Relaxed structures: HfZrO4

In HfZrO4, one O atom in 16 (next to 2 Zr) was replaced by N or F. All runs used one cell of 24 atoms, in which the atoms and the lattice relaxed.

N substituting for O (next to 2 Zr) in HfZrO4 (P-4m2), 1 in 16, spin-polarized, relaxed in PBE (VASP):
24
Lattice="0 7.3019 0 -7.2166 0 0 3.6083 3.6509 5.2235" pbc="T T T"
O -5.417 3.632 1.023
O -1.8 3.632 1.023
O -5.417 7.32 1.023
O -1.8 7.32 1.023
O -3.608 1.825 1.579
O -3.608 5.476 1.59
O 0 5.476 1.564
O 0 1.825 1.751
Hf -5.42 5.476 2.592
Hf -1.797 5.476 2.592
Hf -5.369 9.127 2.651
Hf -1.848 9.127 2.651
O -1.85 3.676 3.603
O 1.85 3.676 3.603
O -1.85 7.277 3.603
O 1.85 7.277 3.603
O 0 5.476 4.129
O -3.608 9.127 4.176
N 0 9.127 4.249
O -3.608 5.476 4.263
Zr 0 3.688 5.197
Zr -3.608 7.311 5.221
Zr 0 7.265 5.197
Zr -3.608 10.944 5.221

F substituting for O (next to 2 Zr) in HfZrO4 (P-4m2), 1 in 16, relaxed in PBE (VASP):
24
Lattice="0 7.1907 0 -7.3021 0 0 3.651 3.5953 5.2396" pbc="T T T"
Zr 0 3.616 0.005
Zr 0 7.17 0.005
Zr -3.651 0.1 0.059
Zr -3.651 3.496 0.059
O -5.484 3.574 1.044
O -1.818 3.574 1.044
O -5.484 7.212 1.044
O -1.818 7.212 1.044
O -3.651 1.798 1.518
O -3.651 5.393 1.617
O 0 5.393 1.566
O 0 1.798 1.709
Hf -5.435 1.798 2.57
Hf -1.867 1.798 2.57
Hf -1.817 5.393 2.618
Hf 1.817 5.393 2.618
O -1.769 3.566 3.643
O 1.769 3.566 3.643
O -1.769 7.22 3.643
O 1.769 7.22 3.643
O 0 5.393 4.135
O -3.651 8.988 4.115
O -3.651 5.393 4.223
F 0 8.988 4.261
